Relaxed structures: MgLa2TiO6

Films of MgLa2TiO6 with (010) faces were cut to different thicknesses. Each has the bulk's composition, and bare surfaces. The in-plane lattice was held at the bulk's, and all atoms relaxed.

The (010) surface of MgLa2TiO6 (P21/c), 5.6 Å film, relaxed in PBEsol (GPAW):
20
Lattice="5.5315 0 0 -0.0136 7.8318 0 0 0 18.2221" pbc="T T F"
O 4.319 0.12 6.73
O 4.585 3.778 6.802
La 5.318 5.85 7.276
O 2.342 1.908 7.671
La 5.501 1.951 7.812
Ti 2.898 0.105 7.925
Mg 2.92 3.838 7.914
O 3.117 5.92 7.961
O 1.069 7.509 8.495
O 1.059 4.263 8.745
O 3.832 0.347 9.477
O 3.841 3.593 9.727
O 0.358 2.004 10.261
Ti 0.126 4.021 10.297
Mg 0.148 7.754 10.308
La 2.728 5.867 10.41
O 5.101 5.824 10.551
La 2.559 1.934 10.946
O 1.812 7.694 11.421
O 1.546 4.036 11.492
